Relaxed structures: I

One point defect at a time was put into pure I: I vacancy (site 1 of 2); I vacancy (site 2 of 2); I interstitial. The perfect cell has 32 atoms. Its lattice was held, and the atoms relaxed.

I (P2/c), relaxed in rVV10:
{"group": "P2/c", "cell": {"a": 4.442, "b": 4.713, "c": 8.92, "beta": 115.17}, "sites": [["I", "2a", 0, 0, 0], ["I", "2f", 0.5, 0.3874, 0.75]]}

A neutral I vacancy (site 1 of 2) in I (P2/c), 32-atom cell, relaxed in rVV10:
{"group": "P-1", "cell": {"a": 11.532, "b": 12.429, "c": 12.429, "alpha": 98.66, "beta": 114.68, "gamma": 114.68}, "sites": [["I", "1e", 0.5, 0.5, 0], ["I", "1f", 0.5, 0, 0.5], ["I", "1g", 0, 0.5, 0.5], ["I", "2i", 0.0001, 0.7531, 0.2431], ["I", "2i", 0.1166, 0.275, 0.0784], ["I", "2i", 0.121, 0.0361, 0.328], ["I", "2i", 0.1252, 0.5361, 0.8429], ["I", "2i", 0.1269, 0.7847, 0.5885], ["I", "2i", 0.2354, 0.3649, 0.3482], ["I", "2i", 0.2482, 0.1272, 0.6207], ["I", "2i", 0.2491, 0.6285, 0.1234], ["I", "2i", 0.2501, 0.8781, 0.8751], ["I", "2i", 0.3649, 0.9714, 0.1539], ["I", "2i", 0.3677, 0.4565, 0.6519], ["I", "2i", 0.3716, 0.7124, 0.4074], ["I", "2i", 0.3739, 0.2164, 0.9027], ["I", "2i", 0.4925, 0.7335, 0.7506]]}

A neutral I vacancy (site 2 of 2) in I (P2/c), 32-atom cell, spin-polarized, relaxed in rVV10:
{"group": "C2", "cell": {"a": 16.199, "b": 18.854, "c": 11.532, "beta": 129.84}, "sites": [["I", "2a", 0, 0.032, 0], ["I", "2a", 0, 0.2859, 0], ["I", "2a", 0, 0.5411, 0], ["I", "4c", 0.0532, 0.4314, 0.3674], ["I", "4c", 0.0581, 0.6882, 0.3672], ["I", "4c", 0.0622, 0.9438, 0.3765], ["I", "4c", 0.0673, 0.1867, 0.3788], ["I", "4c", 0.119, 0.0908, 0.7476], ["I", "4c", 0.1247, 0.8452, 0.7454], ["I", "4c", 0.1274, 0.5899, 0.7509], ["I", "4c", 0.1315, 0.3337, 0.7569], ["I", "4c", 0.1808, 0.9316, 0.121], ["I", "4c", 0.185, 0.4429, 0.1229], ["I", "4c", 0.1856, 0.6869, 0.1223], ["I", "4c", 0.1873, 0.188, 0.1257], ["I", "4c", 0.2439, 0.5334, 0.4981], ["I", "4c", 0.2443, 0.7857, 0.4939]]}

A neutral I interstitial in I (P2/c), 32-atom cell, spin-polarized, relaxed in rVV10:
33
Lattice="8.9088 -0.3768 7.3132 0.7836 9.7023 7.7279 -0.6107 -9.0858 8.4584" pbc="T T T"
I 1.761 0.289 3.957
I 1.183 2.275 5.962
I 0.893 -2.706 6.059
I 4.601 4.325 7.336
I 4.278 -0.06 7.59
I 4.081 -4.648 7.833
I 7.956 2.683 9.192
I 7.328 -1.914 9.388
I 3.502 2.745 9.682
I 2.492 7.637 9.661
I 3.176 -1.721 9.853
I 2.834 -6.313 10.021
I 7.081 4.635 11.252
I 6.594 0.087 11.446
I 6.282 -4.656 11.734
I 2.664 4.637 11.861
I 2.344 0.242 11.973
I 1.856 -4.323 12.072
I 6.076 6.692 13.332
I 5.765 2.237 13.397
I 5.315 -2.716 13.687
I 4.891 -7.222 13.902
I 1.426 2.466 13.964
I 0.912 -2.361 14.162
I 9.149 4.627 15.245
I 8.972 0.064 15.382
I 8.129 -9.141 15.517
I 8.56 -4.689 15.478
I 4.929 0.521 15.547
I 8.003 2.992 17.442
I 7.966 -1.63 17.607
I 4.683 -1.664 17.746
I 6.833 0.607 19.798
